Relaxed structures: Sc4InAl

Films of Sc4InAl with (11-20) faces were cut to different thicknesses. Each has the bulk's composition, and bare surfaces. The in-plane lattice was held at the bulk's, and all atoms relaxed.

Sc4InAl (P-6m2), relaxed in PBEsol:
{"group": "P-6m2", "cell": {"a": 4.921, "c": 6.153}, "sites": [["Al", "1a", 0, 0, 0], ["In", "1f", "2/3", "1/3", 0.5], ["Sc", "1b", 0, 0, 0.5], ["Sc", "1e", "2/3", "1/3", 0], ["Sc", "2h", "1/3", "2/3", 0.2443]]}

The (11-20) surface of Sc4InAl (P-6m2), 4.9 Å film, relaxed in r2SCAN:
12
Lattice="6.2344 0 0 0 8.5966 0 0 0 15.4604" pbc="T T F"
Sc 0 4.031 6.149
Sc 3.117 1.622 6.207
In 3.117 4.563 6.517
Al 0 1.188 6.786
Sc 1.546 7.193 6.803
Sc 4.689 7.193 6.803
Sc 1.546 2.895 8.657
Sc 4.689 2.895 8.657
Al 0 5.486 8.674
In 3.117 0.265 8.943
Sc 3.117 5.92 9.253
Sc 0 8.329 9.311

The (11-20) surface of Sc4InAl (P-6m2), 4.9 Å film, relaxed in PBEsol:
12
Lattice="6.1533 0 0 0 8.5229 0 0 0 15.4604" pbc="T T F"
Sc 3.077 1.599 6.243
Sc 0 4.011 6.178
In 3.077 4.524 6.518
Al 0 1.176 6.773
Sc 1.522 7.129 6.838
Sc 4.631 7.129 6.838
Sc 1.522 2.867 8.622
Sc 4.631 2.867 8.622
Al 0 5.438 8.687
In 3.077 0.263 8.942
Sc 3.077 5.86 9.218
Sc 0 8.273 9.283

The (11-20) surface of Sc4InAl (P-6m2), 7.4 Å film, relaxed in r2SCAN:
18
Lattice="6.2344 0 0 0 8.5966 0 0 0 17.9208" pbc="T T F"
Sc 3.117 1.526 6.341
Sc 0 4.205 6.37
In 3.117 4.458 6.407
Al 0 1.308 6.584
Sc 1.553 7.185 6.571
Sc 4.681 7.185 6.571
In 3.117 0.094 8.96
Sc 1.513 2.848 8.96
Sc 4.721 2.848 8.96
Al 0 5.602 8.96
Sc 3.117 5.787 8.96
Sc 0 8.457 8.96
Al 0 1.308 11.337
Sc 1.553 7.185 11.35
Sc 4.681 7.185 11.35
In 3.117 4.458 11.513
Sc 3.117 1.526 11.58
Sc 0 4.205 11.551

The (11-20) surface of Sc4InAl (P-6m2), 7.4 Å film, relaxed in PBEsol:
18
Lattice="6.1533 0 0 0 8.5229 0 0 0 17.9208" pbc="T T F"
Sc 3.077 1.503 6.382
Sc 0 4.173 6.41
In 3.077 4.412 6.434
Al 0 1.298 6.598
Sc 1.528 7.119 6.617
Sc 4.625 7.119 6.617
In 3.077 0.093 8.96
Sc 1.497 2.829 8.96
Sc 4.657 2.829 8.96
Al 0 5.569 8.96
Sc 3.077 5.743 8.96
Sc 0 8.393 8.96
Al 0 1.298 11.322
Sc 1.528 7.119 11.304
Sc 4.625 7.119 11.304
Sc 3.077 1.503 11.539
Sc 0 4.173 11.51
In 3.077 4.412 11.487

The (11-20) surface of Sc4InAl (P-6m2), 9.8 Å film, relaxed in r2SCAN:
24
Lattice="6.2344 0 0 0 8.5966 0 0 0 20.3812" pbc="T T F"
Sc 3.117 1.515 6.266
Sc 0 4.211 6.284
In 3.117 4.47 6.423
Al 0 1.281 6.629
Sc 1.533 7.189 6.567
Sc 4.701 7.189 6.567
Sc 1.529 2.848 8.791
Sc 4.705 2.848 8.791
Al 0 5.684 8.827
In 3.117 0.049 8.886
Sc 3.117 5.784 9.024
Sc 0 8.512 9.115
Sc 0 4.214 11.266
Sc 3.117 1.486 11.357
In 3.117 4.348 11.495
Al 0 1.385 11.554
Sc 1.529 7.147 11.59
Sc 4.705 7.147 11.59
Sc 1.533 2.891 13.814
Sc 4.701 2.891 13.814
Al 0 5.579 13.752
In 3.117 0.172 13.958
Sc 3.117 5.813 14.115
Sc 0 8.509 14.097

The (11-20) surface of Sc4InAl (P-6m2), 9.8 Å film, relaxed in PBEsol:
24
Lattice="6.1533 0 0 0 8.5229 0 0 0 20.3812" pbc="T T F"
Sc 3.077 1.491 6.327
Sc 0 4.182 6.342
In 3.077 4.429 6.457
Sc 1.513 7.127 6.614
Sc 4.64 7.127 6.614
Al 0 1.27 6.656
Sc 1.511 2.827 8.807
Sc 4.642 2.827 8.807
Al 0 5.632 8.849
In 3.077 0.051 8.905
Sc 3.077 5.74 9.03
Sc 0 8.435 9.117
Sc 0 4.173 11.264
Sc 3.077 1.478 11.351
Al 0 1.371 11.533
In 3.077 4.313 11.476
Sc 1.511 7.089 11.574
Sc 4.642 7.089 11.574
Al 0 5.531 13.725
Sc 1.513 2.865 13.767
Sc 4.64 2.865 13.767
In 3.077 0.167 13.924
Sc 0 8.444 14.04
Sc 3.077 5.752 14.054
